Relaxed structures: BiO2

In BiO2, every Bi atom was replaced by As or Sb. Each began in the structure of BiO2, and the atoms and the lattice relaxed within its symmetry.

AsO2 (C2/c), relaxed in r2SCAN:
{"group": "C2/c", "cell": {"a": 11.4, "b": 4.487, "c": 5.03, "beta": 103.14}, "sites": [["As", "4c", 0.25, 0.25, 0], ["As", "4e", 0, 0.1949, 0.25], ["O", "8f", 0.0933, 0.0933, 0.9596], ["O", "8f", 0.1956, 0.4475, 0.6784]]}

SbO2 (C2/c), relaxed in r2SCAN:
{"group": "C2/c", "cell": {"a": 12.126, "b": 4.864, "c": 5.405, "beta": 104.22}, "sites": [["O", "8f", 0.0938, 0.0876, 0.9657], ["O", "8f", 0.1924, 0.4483, 0.676], ["Sb", "4c", 0.25, 0.25, 0], ["Sb", "4e", 0, 0.2125, 0.25]]}

SbO2 (C2/c), relaxed in r2SCAN+SOC:
{"group": "C2/c", "cell": {"a": 12.129, "b": 4.863, "c": 5.405, "beta": 104.22}, "sites": [["O", "8f", 0.0937, 0.0876, 0.9656], ["O", "8f", 0.1925, 0.4481, 0.6759], ["Sb", "4c", 0.25, 0.25, 0], ["Sb", "4e", 0, 0.2123, 0.25]]}

SbO2 (C2/c), held on the lattice of BiO2, relaxed in r2SCAN:
{"group": "C2/c", "cell": {"a": 12.423, "b": 5.164, "c": 5.605, "beta": 107.53}, "sites": [["O", "8f", 0.0931, 0.0959, 0.9628], ["O", "8f", 0.1965, 0.4614, 0.6847], ["Sb", "4c", 0.25, 0.25, 0], ["Sb", "4e", 0, 0.1898, 0.25]]}
